Relaxed structures: Ge3Si3N8

A uniaxial stress strained Ge3Si3N8 along [001]. Positive strain is tensile. Indices refer to the conventional cell of the ordered crystal (Pm). On the hexagonal axes of the simpler crystal in which Si and Ge aren't told apart, [001] is of the type <11-20>. The atoms and the rest of the lattice relaxed, so that the only stress is the imposed one.

Ge3Si3N8 (Pm), -1% uniaxial strain along [001], relaxed in PBEsol (GPAW):
{"group": "Pm", "cell": {"a": 7.779, "b": 3.01, "c": 7.863, "beta": 119.19}, "sites": [["Ge", "1a", 0.7601, 0, 0.1662], ["Ge", "1b", 0.1765, 0.5, 0.4092], ["Ge", "1b", 0.2316, 0.5, 0.8318], ["N", "1a", 0.0268, 0, 0.3319], ["N", "1a", 0.3025, 0, 0.985], ["N", "1a", 0.6635, 0, 0.3384], ["N", "1a", 0.6703, 0, 0.6975], ["N", "1b", 0.3415, 0.5, 0.3022], ["N", "1b", 0.3442, 0.5, 0.6728], ["N", "1b", 0.6944, 0.5, 0.0144], ["N", "1b", 0.9597, 0.5, 0.6604], ["Si", "1a", 0.4098, 0, 0.238], ["Si", "1a", 0.8224, 0, 0.5896], ["Si", "1b", 0.5965, 0.5, 0.7626]]}

Ge3Si3N8 (Pm), -0.5% uniaxial strain along [001], relaxed in PBEsol (GPAW):
{"group": "Pm", "cell": {"a": 7.819, "b": 3.008, "c": 7.859, "beta": 119.37}, "sites": [["Ge", "1a", 0.7598, 0, 0.1668], ["Ge", "1b", 0.1764, 0.5, 0.4075], ["Ge", "1b", 0.2319, 0.5, 0.8312], ["N", "1a", 0.0266, 0, 0.3303], ["N", "1a", 0.3036, 0, 0.9849], ["N", "1a", 0.664, 0, 0.3392], ["N", "1a", 0.6698, 0, 0.6977], ["N", "1b", 0.3422, 0.5, 0.3024], ["N", "1b", 0.3437, 0.5, 0.6719], ["N", "1b", 0.6931, 0.5, 0.0145], ["N", "1b", 0.9599, 0.5, 0.6619], ["Si", "1a", 0.4109, 0, 0.2384], ["Si", "1a", 0.8225, 0, 0.5912], ["Si", "1b", 0.5955, 0.5, 0.7622]]}

Ge3Si3N8 (Pm), +0.5% uniaxial strain along [001], relaxed in PBEsol (GPAW):
{"group": "Pm", "cell": {"a": 7.851, "b": 3.004, "c": 7.897, "beta": 119.75}, "sites": [["Ge", "1a", 0.1679, 0, 0.7594], ["Ge", "1b", 0.4041, 0.5, 0.176], ["Ge", "1b", 0.83, 0.5, 0.2325], ["N", "1a", 0.3271, 0, 0.0262], ["N", "1a", 0.3408, 0, 0.6647], ["N", "1a", 0.6981, 0, 0.6691], ["N", "1a", 0.9845, 0, 0.3056], ["N", "1b", 0.0148, 0.5, 0.6906], ["N", "1b", 0.3026, 0.5, 0.3435], ["N", "1b", 0.6648, 0.5, 0.9602], ["N", "1b", 0.6702, 0.5, 0.3429], ["Si", "1a", 0.2391, 0, 0.4129], ["Si", "1a", 0.5943, 0, 0.8228], ["Si", "1b", 0.7616, 0.5, 0.5936]]}

Ge3Si3N8 (Pm), +1% uniaxial strain along [001], relaxed in PBEsol (GPAW):
{"group": "Pm", "cell": {"a": 7.848, "b": 3.003, "c": 7.9, "beta": 119.47}, "sites": [["Ge", "1a", 0.4093, 0, 0.2407], ["Ge", "1b", 0.2265, 0.5, 0.8241], ["Ge", "1b", 0.5967, 0.5, 0.7674], ["N", "1a", 0.0297, 0, 0.3313], ["N", "1a", 0.2997, 0, 0.974], ["N", "1a", 0.6764, 0, 0.335], ["N", "1a", 0.6778, 0, 0.6935], ["N", "1b", 0.3255, 0.5, 0.3104], ["N", "1b", 0.3268, 0.5, 0.6574], ["N", "1b", 0.7059, 0.5, 0.0396], ["N", "1b", 0.9585, 0.5, 0.6559], ["Si", "1a", 0.7729, 0, 0.1772], ["Si", "1a", 0.8256, 0, 0.5862], ["Si", "1b", 0.1686, 0.5, 0.4073]]}

Ge3Si3N8 (Pm), +1% uniaxial strain along [001], other dimensions held, relaxed in PBEsol (GPAW):
{"group": "Pm", "cell": {"a": 7.874, "b": 3.006, "c": 7.929, "beta": 119.71}, "sites": [["Ge", "1a", 0.4088, 0, 0.24], ["Ge", "1b", 0.227, 0.5, 0.8234], ["Ge", "1b", 0.5972, 0.5, 0.768], ["N", "1a", 0.0297, 0, 0.3313], ["N", "1a", 0.3003, 0, 0.9734], ["N", "1a", 0.6762, 0, 0.3352], ["N", "1a", 0.6783, 0, 0.6942], ["N", "1b", 0.3248, 0.5, 0.3095], ["N", "1b", 0.3271, 0.5, 0.6571], ["N", "1b", 0.7054, 0.5, 0.0402], ["N", "1b", 0.9585, 0.5, 0.6563], ["Si", "1a", 0.7725, 0, 0.1779], ["Si", "1a", 0.8254, 0, 0.5868], ["Si", "1b", 0.1689, 0.5, 0.4068]]}
